Relaxed structures: SiO2

Films of SiO2 with (0001) faces were cut to different thicknesses. Each has the bulk's composition, and bare surfaces. The in-plane lattice was held at the bulk's, and all atoms relaxed.

The (0001) surface of SiO2 (P3221), 14.7 Å film, relaxed in PBE (GPAW) (doubtful):
24
Lattice="5.0227 0 0 -2.5113 4.3498 0 0 0 27.305" pbc="T T F"
O 0.658 1.679 6.654
Si -0.587 1.824 7.536
O 3.397 0.651 7.946
O -1.033 3.161 8.386
Si 2.392 0.006 9.055
O 1.378 1.125 9.715
O 0.794 3.696 10.261
Si 1.308 2.276 10.894
O 2.785 2.506 11.556
O 0.272 1.765 12.059
Si 3.827 2.033 12.731
O 3.328 0.64 13.429
O -1.11 3.202 13.876
Si -0.153 4.331 14.574
O 1.392 1.118 15.246
O 0.777 3.665 15.749
Si 1.317 2.271 16.411
O 2.804 2.536 17.044
O 0.285 1.756 17.59
Si -1.191 2.074 18.25
O 3.254 0.686 18.919
O -1.135 3.267 19.359
Si 1.873 0.404 19.769
O 1.125 1.409 20.651

The (0001) surface of SiO2 (P3221), 18.4 Å film, relaxed in PBE (GPAW) (doubtful):
30
Lattice="5.0227 0 0 -2.5113 4.3498 0 0 0 30.9836" pbc="T T F"
O 0.644 1.757 6.651
Si -0.602 1.9 7.533
O 3.382 0.726 7.941
O -1.046 3.237 8.386
Si 2.379 0.082 9.053
O 1.368 1.201 9.714
O 0.784 3.773 10.257
Si 1.298 2.353 10.892
O 2.775 2.586 11.554
O 0.262 1.842 12.056
Si -1.207 2.107 12.728
O 3.314 0.712 13.417
O -1.118 3.27 13.879
Si 2.355 0.05 14.569
O 1.395 1.185 15.251
O 0.787 3.734 15.732
Si 1.291 2.335 16.414
O 2.75 2.604 17.104
O 0.238 1.836 17.566
Si 3.801 2.099 18.256
O 3.296 0.694 18.928
O -1.115 3.24 19.429
Si 2.336 0.053 20.092
O 1.363 1.207 20.727
O 0.787 3.766 21.269
Si 1.251 2.33 21.931
O 2.743 2.525 22.597
O 0.191 1.784 23.042
Si 3.678 1.471 23.45
O 3.18 0.321 24.333
